Relaxed structures: MoRuPt4Si6

Shear strain was applied to MoRuPt4Si6 between [010] and [001]. The strain is the decrease of the right angle between them, in hundredths of a radian. Indices refer to the conventional cell of the ordered crystal (Pm). Only the atoms relaxed in the strained cells.

MoRuPt4Si6 (Pm), +1.12% shear strain between [010] and [001], relaxed in PBEsol (VASP):
12
Lattice="-0.0002 -0.0324 5.443 -3.5179 -0.0197 0 -0.0505 -9.0166 -0.0013" pbc="T T T"
Pt -3.551 -6.441 0.008
Si -3.516 -1.153 0.857
Si -1.79 -7.03 1.74
Si -1.778 -3.94 1.705
Mo -3.547 -5.483 2.746
Pt -3.532 -2.613 2.711
Pt -1.764 -0.338 2.706
Si -0.052 -7.91 3.565
Si -1.779 -2.11 4.446
Si -1.79 -5.062 4.558
Pt -1.805 -8.796 5.421
Ru -0.024 -3.574 5.439

MoRuPt4Si6 (Pm), +2.25% shear strain between [010] and [001], relaxed in PBEsol (VASP):
12
Lattice="-0.0004 -0.0324 5.443 -3.5179 -0.0396 0 -0.1014 -9.0166 -0.0013" pbc="T T T"
Pt -3.583 -6.46 0.008
Si -3.513 -1.173 0.858
Si -1.821 -7.04 1.74
Si -1.798 -3.95 1.704
Mo -3.578 -5.503 2.746
Pt -0.029 -2.594 2.711
Pt -1.772 -0.348 2.706
Si -0.107 -7.911 3.566
Si -1.799 -2.119 4.445
Si -1.821 -5.072 4.557
Pt -1.849 -8.806 5.421
Ru -0.048 -3.574 5.44

MoRuPt4Si6 (Pm), +3.38% shear strain between [010] and [001], relaxed in PBEsol (VASP):
12
Lattice="-0.0006 -0.0324 5.443 -3.5179 -0.0594 0 -0.1524 -9.0166 -0.0013" pbc="T T T"
Pt -3.615 -6.478 0.009
Si -3.509 -1.193 0.859
Si -1.853 -7.05 1.739
Si -1.818 -3.961 1.702
Mo -3.608 -5.523 2.746
Pt -0.045 -2.595 2.711
Pt -1.78 -0.359 2.706
Si -0.161 -7.911 3.569
Si -1.819 -2.129 4.445
Si -1.852 -5.081 4.556
Pt -1.894 -8.815 5.421
Ru -0.072 -3.575 5.44
